Relaxed structures: MgReSbBi

Hydrostatic pressure was applied to MgReSbBi. The atoms and the lattice relaxed at each pressure.

MgReSbBi (I4/mmm), at 1 GPa, relaxed in PBEsol (VASP):
{"group": "I4/mmm", "cell": {"a": 4.281, "c": 19.124}, "sites": [["Bi", "4e", 0, 0, 0.3453], ["Mg", "4e", 0, 0, 0.1431], ["Re", "4d", 0, 0.5, 0.25], ["Sb", "4c", 0, 0.5, 0]]}

MgReSbBi (I4/mmm), at 2 GPa, relaxed in PBEsol (VASP):
{"group": "I4/mmm", "cell": {"a": 4.266, "c": 19.015}, "sites": [["Bi", "4e", 0, 0, 0.346], ["Mg", "4e", 0, 0, 0.1422], ["Re", "4d", 0, 0.5, 0.25], ["Sb", "4c", 0, 0.5, 0]]}

MgReSbBi (I4/mmm), at 3 GPa, relaxed in PBEsol (VASP):
{"group": "I4/mmm", "cell": {"a": 4.251, "c": 18.917}, "sites": [["Bi", "4e", 0, 0, 0.3466], ["Mg", "4e", 0, 0, 0.1414], ["Re", "4d", 0, 0.5, 0.25], ["Sb", "4c", 0, 0.5, 0]]}
